Relaxed structures: Mg2Sn2GeO8

In Mg2Sn2GeO8, every Ge atom was replaced by Si or Hf. Each began in the structure of Mg2Sn2GeO8, and the atoms and the lattice relaxed within its symmetry.

Mg2Sn2SiO8 (C2/m), held on the lattice of Mg2Sn2GeO8, relaxed in PBE (Quantum ESPRESSO):
{"group": "C2/m", "cell": {"a": 11.854, "b": 3.141, "c": 9.964, "beta": 121.24}, "sites": [["Mg", "4i", 0.2243, 0, 0.6146], ["O", "4i", 0.0925, 0.5, 0.982], ["O", "4i", 0.0961, 0, 0.2069], ["O", "4i", 0.1202, 0, 0.7238], ["O", "4i", 0.1423, 0.5, 0.4691], ["Si", "2a", 0, 0, 0], ["Sn", "4i", 0.0224, 0.5, 0.7447]]}
